Ba4Ni (Fdd2)

The starting structure is a calculated one from the Alexandria database (agm005545053).

How was it computed?
Structure relaxed by r2SCAN in the program VASP. Relaxed separately: PBEsol (GPAW), the machine-learned potential PET-OMat-S and GAM (VASP).

Computing times, on virtual CPUs of a shared AMD EPYC server
Method | k-points | One run
r2SCAN (VASP) | 5×5×5 | not given
r2SCAN (GPAW) | 5×5×5 | 1.9 h on 8 CPUs
PBEsol (GPAW) | 5×5×5 | 12 min on 8 CPUs
GAM (VASP) | 5×5×5 | not given
PET-OMat-S | n/a | under 1 s on 1 CPU
One run is the wall time to compute the 10-atom cell from scratch, at fixed geometry with those k-points, plus any analysis of its bands, orbitals and charges, which differs between methods.

The properties listed below are for a state with no moment on Ni. GAM is a nonseparable gradient functional of the Minnesota family, made for molecules, including those with transition metals. The density of states is a broadened average over interpolated bands, and can be 20% or more from the value at the Fermi level itself.

What does the calculation predict?
Property | r2SCAN | PBEsol | PET-OMat-S | GAM
Formation energy (eV/atom) | 0.022 | 0.022 | 0.008 | 0.143
Volume per atom (Å³) | 51.84 | 47.89 | 51.45 | 54.70
Bulk modulus (GPa) | n/a | n/a | 10 | n/a
Density of states at E_F (states/eV per atom) | 0.83 | 0.87 | n/a | 0.94

It has no band gap in r2SCAN, and the states at the Fermi level are mainly Ba d and Ni d.

What is known of its stability?
At 0 K, PET-OMat-S finds no imaginary vibration in a supercell of 40 atoms. In r2SCAN it is unstable against its elements.

Where are the atoms?
Orthorhombic, Fdd2 (No. 43), with a = 14.899 Å, b = 15.245 Å, c = 9.129 Å
Ni 8a (0, 0, 0.232)
Ba 16b (0.1113, 0.0907, 0.003), 16b (0.1105, 0.0943, 0.482)